Relaxed structures: Al3B4N7

A uniaxial stress strained Al3B4N7 along [11-20]. Positive strain is tensile. Indices refer to the conventional cell of the ordered crystal (R3m). On the cubic axes of the simpler crystal in which B and Al aren't told apart, [11-20] is of the type <110>. The atoms and the rest of the lattice relaxed, so that the only stress is the imposed one.

Al3B4N7 (R3m), -1% uniaxial strain along [11-20], relaxed in r2SCAN (VASP):
{"group": "Cm", "cell": {"a": 4.885, "b": 2.782, "c": 16.172, "beta": 95.62}, "sites": [["Al", "2a", 0.003, 0, 0.0044], ["Al", "2a", 0.0721, 0.5, 0.7135], ["Al", "2a", 0.1411, 0, 0.4227], ["B", "2a", 0.2171, 0.5, 0.1533], ["B", "2a", 0.2865, 0, 0.8632], ["B", "2a", 0.3555, 0.5, 0.5724], ["B", "2a", 0.425, 0, 0.2817], ["N", "2a", 0.0426, 0, 0.1207], ["N", "2a", 0.1116, 0.5, 0.8299], ["N", "2a", 0.1807, 0, 0.5391], ["N", "2a", 0.2501, 0.5, 0.2484], ["N", "2a", 0.3192, 0, 0.9577], ["N", "2a", 0.3882, 0.5, 0.6669], ["N", "2a", 0.4573, 0, 0.3761]]}

Al3B4N7 (R3m), -1% uniaxial strain along [11-20], relaxed in PBEsol (VASP):
{"group": "Cm", "cell": {"a": 4.872, "b": 2.775, "c": 16.218, "beta": 95.55}, "sites": [["Al", "2a", 0.003, 0, 0.0049], ["Al", "2a", 0.0721, 0.5, 0.7139], ["Al", "2a", 0.1412, 0, 0.4229], ["B", "2a", 0.2174, 0.5, 0.1534], ["B", "2a", 0.2868, 0, 0.8631], ["B", "2a", 0.3558, 0.5, 0.5721], ["B", "2a", 0.4253, 0, 0.2812], ["N", "2a", 0.0424, 0, 0.1215], ["N", "2a", 0.1115, 0.5, 0.8304], ["N", "2a", 0.1805, 0, 0.5395], ["N", "2a", 0.2499, 0.5, 0.2484], ["N", "2a", 0.319, 0, 0.9572], ["N", "2a", 0.388, 0.5, 0.6662], ["N", "2a", 0.4571, 0, 0.3753]]}

Al3B4N7 (R3m), -0.5% uniaxial strain along [11-20], relaxed in r2SCAN (VASP):
{"group": "Cm", "cell": {"a": 4.876, "b": 2.796, "c": 16.168, "beta": 95.69}, "sites": [["Al", "2a", 0.0022, 0, 0.0043], ["Al", "2a", 0.0716, 0.5, 0.7135], ["Al", "2a", 0.141, 0, 0.4227], ["B", "2a", 0.2174, 0.5, 0.1533], ["B", "2a", 0.2871, 0, 0.8632], ["B", "2a", 0.3565, 0.5, 0.5724], ["B", "2a", 0.4262, 0, 0.2817], ["N", "2a", 0.0414, 0, 0.1207], ["N", "2a", 0.1108, 0.5, 0.8299], ["N", "2a", 0.1802, 0, 0.5391], ["N", "2a", 0.2497, 0.5, 0.2484], ["N", "2a", 0.3192, 0, 0.9577], ["N", "2a", 0.3886, 0.5, 0.6669], ["N", "2a", 0.458, 0, 0.3762]]}

Al3B4N7 (R3m), -0.5% uniaxial strain along [11-20], relaxed in PBEsol (VASP):
{"group": "Cm", "cell": {"a": 4.864, "b": 2.789, "c": 16.214, "beta": 95.64}, "sites": [["Al", "2a", 0.0023, 0, 0.0048], ["Al", "2a", 0.0717, 0.5, 0.7138], ["Al", "2a", 0.1411, 0, 0.4229], ["B", "2a", 0.2176, 0.5, 0.1534], ["B", "2a", 0.2872, 0, 0.8631], ["B", "2a", 0.3566, 0.5, 0.5721], ["B", "2a", 0.4262, 0, 0.2812], ["N", "2a", 0.0414, 0, 0.1215], ["N", "2a", 0.1108, 0.5, 0.8304], ["N", "2a", 0.1802, 0, 0.5395], ["N", "2a", 0.2497, 0.5, 0.2484], ["N", "2a", 0.3191, 0, 0.9573], ["N", "2a", 0.3884, 0.5, 0.6663], ["N", "2a", 0.4578, 0, 0.3753]]}

Al3B4N7 (R3m), +0.5% uniaxial strain along [11-20], relaxed in r2SCAN (VASP):
{"group": "Cm", "cell": {"a": 4.858, "b": 2.824, "c": 16.159, "beta": 95.84}, "sites": [["Al", "2a", 0.0006, 0, 0.0042], ["Al", "2a", 0.0707, 0.5, 0.7134], ["Al", "2a", 0.1408, 0, 0.4226], ["B", "2a", 0.2181, 0.5, 0.1533], ["B", "2a", 0.2883, 0, 0.8632], ["B", "2a", 0.3584, 0.5, 0.5724], ["B", "2a", 0.4283, 0, 0.2818], ["N", "2a", 0.0391, 0, 0.1207], ["N", "2a", 0.1091, 0.5, 0.8299], ["N", "2a", 0.1792, 0, 0.5391], ["N", "2a", 0.2492, 0.5, 0.2484], ["N", "2a", 0.3193, 0, 0.9578], ["N", "2a", 0.3894, 0.5, 0.667], ["N", "2a", 0.4594, 0, 0.3763]]}

Al3B4N7 (R3m), +0.5% uniaxial strain along [11-20], relaxed in PBEsol (VASP):
{"group": "Cm", "cell": {"a": 4.847, "b": 2.817, "c": 16.204, "beta": 95.82}, "sites": [["Al", "2a", 0.0009, 0, 0.0047], ["Al", "2a", 0.0708, 0.5, 0.7137], ["Al", "2a", 0.1408, 0, 0.4228], ["B", "2a", 0.218, 0.5, 0.1534], ["B", "2a", 0.2881, 0, 0.8631], ["B", "2a", 0.3581, 0.5, 0.5721], ["B", "2a", 0.428, 0, 0.2813], ["N", "2a", 0.0396, 0, 0.1214], ["N", "2a", 0.1095, 0.5, 0.8304], ["N", "2a", 0.1795, 0, 0.5395], ["N", "2a", 0.2493, 0.5, 0.2484], ["N", "2a", 0.3192, 0, 0.9574], ["N", "2a", 0.3892, 0.5, 0.6664], ["N", "2a", 0.4591, 0, 0.3755]]}

Al3B4N7 (R3m), +1% uniaxial strain along [11-20], relaxed in r2SCAN (VASP):
{"group": "Cm", "cell": {"a": 4.849, "b": 2.838, "c": 16.154, "beta": 95.91}, "sites": [["Al", "2a", 0.0702, 0.5, 0.7133], ["Al", "2a", 0.1406, 0, 0.4226], ["Al", "2a", 0.4999, 0.5, 0.0041], ["B", "2a", 0.2184, 0.5, 0.1533], ["B", "2a", 0.2889, 0, 0.8632], ["B", "2a", 0.3593, 0.5, 0.5724], ["B", "2a", 0.4293, 0, 0.2818], ["N", "2a", 0.0381, 0, 0.1207], ["N", "2a", 0.1083, 0.5, 0.8298], ["N", "2a", 0.1787, 0, 0.5391], ["N", "2a", 0.249, 0.5, 0.2484], ["N", "2a", 0.3194, 0, 0.9579], ["N", "2a", 0.3897, 0.5, 0.6671], ["N", "2a", 0.4602, 0, 0.3763]]}

Al3B4N7 (R3m), +1% uniaxial strain along [11-20], relaxed in PBEsol (VASP):
{"group": "Cm", "cell": {"a": 4.839, "b": 2.831, "c": 16.199, "beta": 95.92}, "sites": [["Al", "2a", 0.0002, 0, 0.0046], ["Al", "2a", 0.0705, 0.5, 0.7137], ["Al", "2a", 0.1407, 0, 0.4227], ["B", "2a", 0.2181, 0.5, 0.1534], ["B", "2a", 0.2886, 0, 0.8631], ["B", "2a", 0.3589, 0.5, 0.5721], ["B", "2a", 0.4288, 0, 0.2813], ["N", "2a", 0.0386, 0, 0.1214], ["N", "2a", 0.1088, 0.5, 0.8304], ["N", "2a", 0.1791, 0, 0.5395], ["N", "2a", 0.2491, 0.5, 0.2484], ["N", "2a", 0.3193, 0, 0.9574], ["N", "2a", 0.3895, 0.5, 0.6665], ["N", "2a", 0.4598, 0, 0.3755]]}

Al3B4N7 (R3m), +1% uniaxial strain along [11-20], other dimensions held, relaxed in r2SCAN (VASP):
{"group": "Cm", "cell": {"a": 4.867, "b": 2.838, "c": 16.164, "beta": 95.76}, "sites": [["Al", "2a", 0, 0, 0.9959], ["Al", "2a", 0.3598, 0.5, 0.5775], ["Al", "2a", 0.4299, 0, 0.2867], ["B", "2a", 0.0711, 0.5, 0.7182], ["B", "2a", 0.141, 0, 0.4275], ["B", "2a", 0.2111, 0.5, 0.1367], ["B", "2a", 0.2814, 0, 0.8467], ["N", "2a", 0.0405, 0.5, 0.6236], ["N", "2a", 0.1106, 0, 0.3329], ["N", "2a", 0.1807, 0.5, 0.0421], ["N", "2a", 0.2509, 0, 0.7516], ["N", "2a", 0.3209, 0.5, 0.4609], ["N", "2a", 0.391, 0, 0.1702], ["N", "2a", 0.4611, 0.5, 0.8793]]}

Al3B4N7 (R3m), +1% uniaxial strain along [11-20], other dimensions held, relaxed in PBEsol (VASP):
{"group": "Cm", "cell": {"a": 4.855, "b": 2.831, "c": 16.209, "beta": 95.73}, "sites": [["Al", "2a", 0.3599, 0.5, 0.5773], ["Al", "2a", 0.4299, 0, 0.2864], ["Al", "2a", 0.4999, 0.5, 0.9954], ["B", "2a", 0.0715, 0.5, 0.7187], ["B", "2a", 0.1413, 0, 0.4278], ["B", "2a", 0.2112, 0.5, 0.1369], ["B", "2a", 0.2814, 0, 0.8466], ["N", "2a", 0.0409, 0.5, 0.6244], ["N", "2a", 0.1109, 0, 0.3335], ["N", "2a", 0.1808, 0.5, 0.0426], ["N", "2a", 0.2508, 0, 0.7516], ["N", "2a", 0.3205, 0.5, 0.4605], ["N", "2a", 0.3905, 0, 0.1696], ["N", "2a", 0.4604, 0.5, 0.8786]]}
